Relaxed structures: KNaTaNbO6

In KNaTaNbO6, one Nb atom in 4 was replaced by Mo or W. All runs used one cell of 40 atoms, in which the atoms and the lattice relaxed.

Mo substituting for Nb in KNaTaNbO6 (F-43m), 1 in 4, spin-polarized, relaxed in PBEsol (VASP):
{"group": "P-43m", "cell": {"a": 7.916}, "sites": [["K", "4e", 0.2501, 0.2501, 0.7499], ["Mo", "1a", 0, 0, 0], ["Na", "4e", 0.2533, 0.2533, 0.2533], ["Nb", "3c", 0, 0.5, 0.5], ["O", "6f", 0, 0, 0.245], ["O", "6g", 0.2496, 0.5, 0.5], ["O", "12h", 0, 0.2495, 0.5], ["Ta", "1b", 0.5, 0.5, 0.5], ["Ta", "3d", 0, 0, 0.5]]}

W substituting for Nb in KNaTaNbO6 (F-43m), 1 in 4, relaxed in PBEsol (VASP):
{"group": "P-43m", "cell": {"a": 7.92}, "sites": [["K", "4e", 0.2507, 0.2507, 0.7493], ["Na", "4e", 0.2556, 0.2556, 0.2556], ["Nb", "3c", 0, 0.5, 0.5], ["O", "6f", 0, 0, 0.2448], ["O", "6g", 0.2497, 0.5, 0.5], ["O", "12h", 0, 0.2493, 0.5], ["Ta", "1b", 0.5, 0.5, 0.5], ["Ta", "3d", 0, 0, 0.5], ["W", "1a", 0, 0, 0]]}
